Crystal record: Ba2PtNiS6 (Fm-3m)

Ba2PtNiS6 was derived from Sr2PtNiO6 (R-3) by replacing Sr by Ba, then replacing O by S.

How was it computed?
Structure relaxed by r2SCAN in the program VASP. Also run on that structure: the hybrid HSE06 (VASP). Relaxed separately: PBEsol (VASP).

Computing times, on virtual CPUs of a shared Intel Xeon server
Method | k-points | One run
r2SCAN (VASP) | 6×6×6 | not given
PBEsol (VASP) | 6×6×6 | not given
SCAN (VASP) | 6×6×6 | not given
HSE06 (VASP) | 6×6×6 | not given
HSE12 (VASP) | 4×4×4 | not given
PBEsol+DMFT (w2dynamics) | 8×8×8 | 12 min on 8 CPUs
One run is the wall time to compute the 10-atom cell from scratch, at fixed geometry with those k-points, plus any analysis of its bands, orbitals and charges, which differs between methods. HSE06 (VASP) takes its exact exchange from every second k-point along each axis. DMFT's k-points and times are for primitive cells, which can have fewer atoms, and one run covers its bands and all the iterations of its loop.

A machine-learned potential finds that this structure, once disturbed, distorts and gains at least 88 meV per atom. The properties listed below are for a state with no moment on Ni. The formation energy's elemental references include the S8 molecule. HSE06 tends to make a metal's bands too wide and its moments too large, so a GGA is often nearer to measurement. The density of states is a broadened average over interpolated bands, and can be 20% or more from the value at the Fermi level itself.

Where are the atoms?
The crystal is cubic (Fm-3m). Its primitive cell in JSON:
{"lattice_angstrom": [[3.3547, 1.9368, 5.4782], [-3.3547, 1.9368, 5.4782], [0.0, -3.8736, 5.4782]], "species": ["S", "S", "S", "S", "S", "S", "Ni", "Ba", "Ba", "Pt"], "fractional": [[0.2453, 0.7547, 0.7547], [0.7547, 0.2453, 0.2453], [0.7547, 0.2453, 0.7547], [0.2453, 0.7547, 0.2453], [0.7547, 0.7547, 0.2453], [0.2453, 0.2453, 0.7547], [0.0, 0.0, 0.0], [0.25, 0.25, 0.25], [0.75, 0.75, 0.75], [0.5, 0.5, 0.5]]}

What does the calculation predict?
Property | r2SCAN | HSE06 | PBEsol
Formation energy (eV/atom) | −0.932 | n/a | −0.845
Volume per atom (Å³) | 21.36 | n/a | 20.48
Bulk modulus (GPa) | 78 | n/a | 84
Density of states at E_F (states/eV per atom) | 1.01 | 0.66 | 1.05

It has no band gap in r2SCAN, and the states at the Fermi level are mainly S p. It has none in HSE06 either. Dynamical mean-field theory (PBEsol+DMFT in w2dynamics; U = 8.5 eV and J = 0.93 eV on Ni d; a static U of 3 eV on S p) describes the paramagnet at 600 K. Such results depend on U and J, and some true Mott insulators stay metals. The paramagnet is a Fermi liquid. It has a mass enhancement of 1.0 and no large unscreened d moment.